Relaxed structures: SrO2

The outermost plane of O on both faces of a (100) film of SrO2 was replaced by S or Se. The film has 24 atoms in its cell. They relaxed, at the in-plane lattice that an earlier step gave it.

A (100) film of SrO2, about 10 Å thick, relaxed in PBEsol:
24
Lattice="4.859 0 0 0 8.1502 0 0 0 22.2224" pbc="T T F"
O 1.215 2.928 6.606
O 3.644 5.222 6.606
Sr 3.644 2.82 7.282
Sr 1.215 5.33 7.282
O 1.215 3.053 8.097
O 3.644 5.098 8.097
O 3.644 1.076 9.038
O 1.215 7.074 9.038
Sr 1.215 1.317 9.829
Sr 3.644 6.833 9.829
O 3.644 1.119 10.523
O 1.215 7.031 10.523
O 1.215 2.956 11.699
O 3.644 5.194 11.699
Sr 3.644 2.758 12.393
Sr 1.215 5.392 12.393
O 1.215 2.999 13.185
O 3.644 5.152 13.185
O 3.644 1.022 14.126
O 1.215 7.128 14.126
Sr 1.215 1.255 14.941
Sr 3.644 6.895 14.941
O 3.644 1.147 15.616
O 1.215 7.003 15.616

A (100) film of SrO2, about 10 Å thick, relaxed in r2SCAN:
24
Lattice="4.859 0 0 0 8.1502 0 0 0 22.2224" pbc="T T F"
O 1.215 2.923 6.521
O 3.644 5.228 6.521
Sr 3.644 2.802 7.209
Sr 1.215 5.348 7.209
O 1.215 3.043 8.023
O 3.644 5.107 8.023
O 3.644 1.08 9.013
O 1.215 7.07 9.013
Sr 1.215 1.334 9.806
Sr 3.644 6.816 9.806
O 3.644 1.119 10.508
O 1.215 7.032 10.508
O 1.215 2.957 11.714
O 3.644 5.194 11.714
Sr 3.644 2.741 12.417
Sr 1.215 5.409 12.417
O 1.215 2.995 13.21
O 3.644 5.155 13.21
O 3.644 1.032 14.199
O 1.215 7.118 14.199
Sr 1.215 1.273 15.014
Sr 3.644 6.877 15.014
O 3.644 1.152 15.701
O 1.215 6.998 15.701

A (100) film of SrO2, about 10 Å thick, with S for the outermost O, relaxed in PBEsol:
24
Lattice="4.859 0 0 0 8.1502 0 0 0 22.0093" pbc="T T F"
S 1.215 2.388 6.09
S 3.644 5.762 6.09
Sr 3.644 2.783 7.243
Sr 1.215 5.368 7.243
O 1.215 2.948 7.775
O 3.644 5.202 7.775
O 3.644 1.123 9.032
O 1.215 7.027 9.032
Sr 1.215 1.306 9.693
Sr 3.644 6.844 9.693
O 3.644 1.08 10.514
O 1.215 7.07 10.514
O 1.215 2.995 11.496
O 3.644 5.155 11.496
Sr 3.644 2.769 12.316
Sr 1.215 5.381 12.316
O 1.215 2.952 12.978
O 3.644 5.198 12.978
O 3.644 1.127 14.235
O 1.215 7.023 14.235
Sr 1.215 1.292 14.766
Sr 3.644 6.858 14.766
S 3.644 1.687 15.919
S 1.215 6.463 15.919

A (100) film of SrO2, about 10 Å thick, with S for the outermost O, relaxed in r2SCAN:
24
Lattice="4.859 0 0 0 8.1502 0 0 0 22.0093" pbc="T T F"
S 1.215 2.227 6.071
S 3.644 5.923 6.071
Sr 3.644 2.768 7.188
Sr 1.215 5.383 7.188
O 1.215 2.94 7.702
O 3.644 5.21 7.702
O 3.644 1.134 9.013
O 1.215 7.016 9.013
Sr 1.215 1.314 9.669
Sr 3.644 6.836 9.669
O 3.644 1.084 10.505
O 1.215 7.067 10.505
O 1.215 2.991 11.504
O 3.644 5.159 11.504
Sr 3.644 2.761 12.34
Sr 1.215 5.389 12.34
O 1.215 2.941 12.996
O 3.644 5.21 12.996
O 3.644 1.135 14.307
O 1.215 7.015 14.307
Sr 1.215 1.307 14.821
Sr 3.644 6.843 14.821
S 3.644 1.848 15.939
S 1.215 6.302 15.939

A (100) film of SrO2, about 10 Å thick, with Se for the outermost O, relaxed in PBEsol:
24
Lattice="4.859 0 0 0 8.1502 0 0 0 22.0093" pbc="T T F"
Se 1.215 2.175 5.965
Se 3.644 5.975 5.965
Sr 3.644 2.792 7.29
Sr 1.215 5.358 7.29
O 1.215 2.933 7.744
O 3.644 5.217 7.744
O 3.644 1.13 9.053
O 1.215 7.02 9.053
Sr 1.215 1.301 9.686
Sr 3.644 6.85 9.686
O 3.644 1.075 10.534
O 1.215 7.075 10.534
O 1.215 3 11.475
O 3.644 5.15 11.475
Sr 3.644 2.774 12.323
Sr 1.215 5.376 12.323
O 1.215 2.945 12.956
O 3.644 5.205 12.956
O 3.644 1.142 14.265
O 1.215 7.008 14.265
Sr 1.215 1.283 14.719
Sr 3.644 6.867 14.719
Se 3.644 1.9 16.044
Se 1.215 6.25 16.044
